Relaxed structures: Hf2TaMoSi2

One point defect at a time was put into Hf2TaMoSi2: Si vacancy (next to 5 Hf, 1 Mo and 3 Ta); Hf vacancy (9-fold site). The perfect cell has 24 atoms. Its lattice was held, and the atoms relaxed.

Hf2TaMoSi2 (Pmn21), relaxed in PBEsol:
{"group": "Pmn2_1", "cell": {"a": 3.503, "b": 6.909, "c": 8.264}, "sites": [["Hf", "2a", 0, 0.2953, 0.1645], ["Hf", "2a", 0, 0.7915, 0.3322], ["Mo", "2a", 0, 0.3858, 0.561], ["Si", "2a", 0, 0.0056, 0.6417], ["Si", "2a", 0, 0.5041, 0.8612], ["Ta", "2a", 0, 0.878, 0.9395]]}

Hf2TaMoSi2 (Pmn21), relaxed in r2SCAN+D3(BJ):
{"group": "Pmn2_1", "cell": {"a": 3.508, "b": 6.915, "c": 8.274}, "sites": [["Hf", "2a", 0, 0.2946, 0.1644], ["Hf", "2a", 0, 0.7911, 0.3319], ["Mo", "2a", 0, 0.3862, 0.5608], ["Si", "2a", 0, 0.0058, 0.6417], ["Si", "2a", 0, 0.5048, 0.8615], ["Ta", "2a", 0, 0.8785, 0.9397]]}

A neutral Si vacancy (next to 5 Hf, 1 Mo and 3 Ta) in Hf2TaMoSi2 (Pmn21), 24-atom cell, relaxed in r2SCAN:
23
Lattice="7.0518 0 0 3.5259 -6.9432 0 -3.5259 0 -8.3073" pbc="T T T"
Mo -1.743 -2.66 -7.81
Mo 1.743 -2.66 -7.81
Si -1.741 -0.037 -7.117
Si 1.741 -0.037 -7.117
Hf 3.526 -4.891 -6.963
Hf 0 -4.918 -6.942
Hf 3.526 -1.515 -5.627
Hf 0 -1.444 -5.538
Si 1.753 -3.556 -5.305
Si 5.299 -3.556 -5.305
Ta 1.629 -6.154 -4.563
Ta 5.423 -6.154 -4.563
Mo 3.526 -4.31 -3.666
Mo 7.052 -4.236 -3.618
Si 3.526 -6.905 -2.959
Hf 1.782 -2.047 -2.821
Hf 5.27 -2.047 -2.821
Hf 5.276 -5.445 -1.39
Hf 8.827 -5.445 -1.39
Si 3.526 -3.391 -1.177
Si 7.052 -3.397 -1.144
Ta 3.526 -0.792 -0.565
Ta 7.052 -0.817 -0.499

A neutral Si vacancy (next to 5 Hf, 1 Mo and 3 Ta) in Hf2TaMoSi2 (Pmn21), 24-atom cell, relaxed in PBEsol:
23
Lattice="7.0053 0 0 3.5027 -6.909 0 -3.5027 0 -8.2644" pbc="T T T"
Mo -1.73 -2.644 -7.769
Mo 1.73 -2.644 -7.769
Si -1.73 -0.031 -7.08
Si 1.73 -0.031 -7.08
Hf 0 -4.881 -6.909
Hf 3.503 -4.86 -6.923
Hf 3.503 -1.497 -5.591
Hf 0 -1.429 -5.504
Si 1.742 -3.527 -5.282
Si 5.263 -3.527 -5.282
Ta 1.618 -6.118 -4.541
Ta 5.388 -6.118 -4.541
Mo 3.503 -4.293 -3.647
Mo 7.005 -4.218 -3.6
Si 3.503 -6.878 -2.945
Hf 1.773 -2.041 -2.805
Hf 5.233 -2.041 -2.805
Hf 5.246 -5.433 -1.382
Hf 8.765 -5.433 -1.382
Si 3.503 -3.391 -1.174
Si 7.005 -3.392 -1.14
Ta 3.503 -0.794 -0.565
Ta 7.005 -0.817 -0.499

A neutral Si vacancy (next to 5 Hf, 1 Mo and 3 Ta) in Hf2TaMoSi2 (Pmn21), 24-atom cell, relaxed in r2SCAN+D3(BJ):
23
Lattice="7.0166 0 0 3.5083 -6.915 0 -3.5083 0 -8.2738" pbc="T T T"
Mo -1.733 -2.649 -7.777
Mo 1.733 -2.649 -7.777
Si -1.731 -0.035 -7.09
Si 1.731 -0.035 -7.09
Hf 0 -4.898 -6.914
Hf 3.508 -4.87 -6.934
Hf 3.508 -1.51 -5.604
Hf 0 -1.438 -5.515
Si 1.743 -3.542 -5.282
Si 5.273 -3.542 -5.282
Ta 1.618 -6.135 -4.545
Ta 5.399 -6.135 -4.545
Mo 3.508 -4.293 -3.649
Mo 7.017 -4.221 -3.599
Si 3.508 -6.878 -2.947
Hf 1.775 -2.036 -2.812
Hf 5.242 -2.036 -2.812
Hf 5.25 -5.422 -1.384
Hf 8.783 -5.422 -1.384
Si 3.508 -3.377 -1.172
Si 7.017 -3.383 -1.139
Ta 3.508 -0.784 -0.571
Ta 7.017 -0.812 -0.498

A neutral Hf vacancy (9-fold site) in Hf2TaMoSi2 (Pmn21), 24-atom cell, relaxed in r2SCAN:
23
Lattice="7.0518 0 0 3.5259 -6.9432 0 -3.5259 0 -8.3073" pbc="T T T"
Mo -1.763 -2.667 -7.761
Mo 1.763 -2.692 -7.819
Si -1.763 -0.023 -7.13
Si 1.763 -0.032 -7.137
Hf -0.001 -4.887 -6.963
Hf 3.527 -4.887 -6.963
Hf 0.008 -1.437 -5.562
Hf 3.518 -1.437 -5.562
Si 1.763 -3.524 -5.313
Si 5.289 -3.467 -5.265
Ta 5.289 -6.034 -4.653
Ta 1.763 -6.102 -4.609
Mo 3.505 -4.267 -3.639
Mo 7.072 -4.267 -3.639
Si 0.072 -0.013 -2.977
Si 3.454 -0.013 -2.977
Hf 5.289 -2.052 -2.77
Hf 5.289 -5.469 -1.375
Hf 8.815 -5.535 -1.418
Si 3.456 -3.416 -1.184
Si 7.122 -3.416 -1.184
Ta 3.509 -0.871 -0.5
Ta 7.069 -0.871 -0.5

A neutral Hf vacancy (9-fold site) in Hf2TaMoSi2 (Pmn21), 24-atom cell, relaxed in PBEsol:
23
Lattice="7.0053 0 0 3.5027 -6.909 0 -3.5027 0 -8.2644" pbc="T T T"
Mo 1.751 -2.678 -7.78
Mo -1.751 -2.65 -7.716
Si -1.751 -0.019 -7.087
Si 1.751 -0.03 -7.101
Hf -0.002 -4.856 -6.928
Hf 3.505 -4.856 -6.928
Hf 0.009 -1.425 -5.526
Hf 3.494 -1.425 -5.526
Si 1.751 -3.497 -5.291
Si 5.254 -3.447 -5.242
Ta 1.751 -6.068 -4.583
Ta 5.254 -6.003 -4.637
Mo 3.479 -4.246 -3.62
Mo 7.029 -4.246 -3.62
Si 0.083 -0.027 -2.963
Si 3.42 -0.027 -2.963
Hf 5.254 -2.049 -2.756
Hf 8.757 -5.518 -1.41
Hf 5.254 -5.441 -1.362
Si 3.424 -3.403 -1.185
Si 7.084 -3.403 -1.185
Ta 3.484 -0.866 -0.498
Ta 7.024 -0.866 -0.498

A neutral Hf vacancy (9-fold site) in Hf2TaMoSi2 (Pmn21), 24-atom cell, relaxed in r2SCAN+D3(BJ):
23
Lattice="7.0166 0 0 3.5083 -6.915 0 -3.5083 0 -8.2738" pbc="T T T"
Mo 1.754 -2.683 -7.787
Mo -1.754 -2.657 -7.727
Si -1.754 -0.021 -7.1
Si 1.754 -0.031 -7.109
Hf -0.002 -4.867 -6.935
Hf 3.51 -4.867 -6.935
Hf 0.009 -1.43 -5.537
Hf 3.499 -1.43 -5.537
Si 1.754 -3.506 -5.291
Si 5.262 -3.451 -5.242
Ta 1.754 -6.078 -4.59
Ta 5.262 -6.01 -4.638
Mo 3.485 -4.246 -3.622
Mo 7.04 -4.246 -3.622
Si 0.079 -0.02 -2.967
Si 3.43 -0.02 -2.967
Hf 5.262 -2.043 -2.759
Hf 8.771 -5.517 -1.414
Hf 5.262 -5.444 -1.369
Si 3.434 -3.403 -1.181
Si 7.091 -3.403 -1.181
Ta 3.489 -0.866 -0.5
Ta 7.036 -0.866 -0.5
